Relaxed structures: CaSnMoO6

In CaSnMoO6, every Sn atom was replaced by Zr or Hf. Each began in the structure of CaSnMoO6, and the atoms and the lattice relaxed within its symmetry.

CaSnMoO6 (P312), relaxed in r2SCAN (VASP):
{"group": "P312", "cell": {"a": 5.291, "c": 4.945}, "sites": [["Ca", "1a", 0, 0, 0], ["Mo", "1f", "2/3", "1/3", 0.5], ["O", "6l", 0.3807, 0.0188, 0.2815], ["Sn", "1d", "1/3", "2/3", 0.5]]}

CaSnMoO6 (P312), relaxed in PBE (CP2K):
{"group": "P312", "cell": {"a": 5.359, "c": 5.05}, "sites": [["Ca", "1a", 0, 0, 0], ["Mo", "1f", "2/3", "1/3", 0.5], ["O", "6l", 0.3816, 0.0215, 0.2828], ["Sn", "1d", "1/3", "2/3", 0.5]]}

CaZrMoO6 (P312), relaxed in PBE (CP2K):
{"group": "P312", "cell": {"a": 5.355, "c": 5.022}, "sites": [["Ca", "1a", 0, 0, 0], ["Mo", "1f", "2/3", "1/3", 0.5], ["O", "6l", 0.3784, 0.0223, 0.285], ["Zr", "1d", "1/3", "2/3", 0.5]]}

CaHfMoO6 (P312), relaxed in r2SCAN (VASP):
{"group": "P312", "cell": {"a": 5.29, "c": 4.932}, "sites": [["Ca", "1a", 0, 0, 0], ["Hf", "1d", "1/3", "2/3", 0.5], ["Mo", "1f", "2/3", "1/3", 0.5], ["O", "6l", 0.3781, 0.0201, 0.2831]]}

CaHfMoO6 (P312), relaxed in PBE (CP2K):
{"group": "P312", "cell": {"a": 5.315, "c": 5.02}, "sites": [["Ca", "1a", 0, 0, 0], ["Hf", "1d", "1/3", "2/3", 0.5], ["Mo", "1f", "2/3", "1/3", 0.5], ["O", "6l", 0.3779, 0.0181, 0.2856]]}
